Relaxed structures: Mn5Co

In Mn5Co, every Co atom was replaced by Fe, Ni or Rh. Each began in the structure of Mn5Co, and the atoms and the lattice relaxed within its symmetry.

Mn5Co (P-62m), relaxed in OFR2 (VASP):
{"group": "P-62m", "cell": {"a": 4.253, "c": 3.908}, "sites": [["Co", "1a", 0, 0, 0], ["Mn", "2c", "1/3", "2/3", 0], ["Mn", "3g", 0, 0.3317, 0.5]]}

Mn5Co (P-62m), relaxed in HSE06 (our DFT code):
{"group": "P-62m", "cell": {"a": 4.234, "c": 3.869}, "sites": [["Co", "1a", 0, 0, 0], ["Mn", "2c", "1/3", "2/3", 0], ["Mn", "3g", 0, 0.3334, 0.5]]}

Mn5Fe (P-62m), relaxed in PBEsol (our DFT code):
{"group": "P-62m", "cell": {"a": 4.247, "c": 3.927}, "sites": [["Fe", "1a", 0, 0, 0], ["Mn", "2c", "1/3", "2/3", 0], ["Mn", "3g", 0, 0.3318, 0.5]]}

Mn5Fe (P-62m), relaxed in OFR2 (VASP):
{"group": "P-62m", "cell": {"a": 4.247, "c": 3.93}, "sites": [["Fe", "1a", 0, 0, 0], ["Mn", "2c", "1/3", "2/3", 0], ["Mn", "3g", 0, 0.3317, 0.5]]}

Mn5Fe (P-62m), relaxed in HSE06 (our DFT code):
{"group": "P-62m", "cell": {"a": 4.222, "c": 3.889}, "sites": [["Fe", "1a", 0, 0, 0], ["Mn", "2c", "1/3", "2/3", 0], ["Mn", "3g", 0, 0.3322, 0.5]]}

Mn5Rh (P-62m), relaxed in r2SCAN (our DFT code):
{"group": "P-62m", "cell": {"a": 4.369, "c": 3.983}, "sites": [["Mn", "2c", "1/3", "2/3", 0], ["Mn", "3g", 0, 0.3453, 0.5], ["Rh", "1a", 0, 0, 0]]}

Mn5Rh (P-62m), relaxed in OFR2 (VASP):
{"group": "P-62m", "cell": {"a": 4.357, "c": 3.975}, "sites": [["Mn", "2c", "1/3", "2/3", 0], ["Mn", "3g", 0, 0.3448, 0.5], ["Rh", "1a", 0, 0, 0]]}

Mn5Rh (P-62m), relaxed in HSE06 (our DFT code):
{"group": "P-62m", "cell": {"a": 4.358, "c": 3.905}, "sites": [["Mn", "2c", "1/3", "2/3", 0], ["Mn", "3g", 0, 0.3497, 0.5], ["Rh", "1a", 0, 0, 0]]}
